Relaxed structures: InAlN2

One point defect at a time was put into InAlN2: N vacancy (site 5 of 6); In vacancy (site 1 of 3). The perfect cell has 36 atoms. Its lattice was held, and the atoms relaxed.

A neutral N vacancy (site 5 of 6) in InAlN2 (P3m1), 36-atom cell, spin-polarized, relaxed in PBE (Quantum ESPRESSO):
{"group": "P31m", "cell": {"a": 5.784, "c": 16.443}, "sites": [["Al", "1a", 0, 0, 0.2064], ["Al", "1a", 0, 0, 0.8367], ["Al", "2b", "1/3", "2/3", 0.1679], ["Al", "2b", "1/3", "2/3", 0.8385], ["Al", "3c", 0, 0.3466, 0.32], ["In", "1a", 0, 0, 0.4865], ["In", "2b", "1/3", "2/3", 0.4884], ["In", "3c", 0, 0.3056, 0.0047], ["In", "3c", 0, 0.3337, 0.6716], ["N", "1a", 0, 0, 0.336], ["N", "1a", 0, 0, 0.723], ["N", "2b", "1/3", "2/3", 0.0535], ["N", "2b", "1/3", "2/3", 0.3511], ["N", "2b", "1/3", "2/3", 0.7242], ["N", "3c", 0, 0.332, 0.5389], ["N", "3c", 0, 0.3331, 0.8711], ["N", "3c", 0, 0.3376, 0.2027]]}

A neutral In vacancy (site 1 of 3) in InAlN2 (P3m1), 36-atom cell, spin-polarized, relaxed in PBE (Quantum ESPRESSO):
{"group": "P31m", "cell": {"a": 5.784, "c": 16.443}, "sites": [["Al", "1a", 0, 0, 0.3202], ["Al", "2b", "1/3", "2/3", 0.3194], ["Al", "3c", 0, 0.667, 0.1724], ["Al", "3c", 0, 0.6681, 0.8397], ["In", "1a", 0, 0, 0.0058], ["In", "2b", "1/3", "2/3", 0.0065], ["In", "2b", "1/3", "2/3", 0.6658], ["In", "3c", 0, 0.673, 0.4862], ["N", "1a", 0, 0, 0.2046], ["N", "1a", 0, 0, 0.5378], ["N", "1a", 0, 0, 0.8711], ["N", "2b", "1/3", "2/3", 0.2041], ["N", "2b", "1/3", "2/3", 0.5366], ["N", "2b", "1/3", "2/3", 0.8729], ["N", "3c", 0, 0.6469, 0.7259], ["N", "3c", 0, 0.6651, 0.351], ["N", "3c", 0, 0.6673, 0.0576]]}
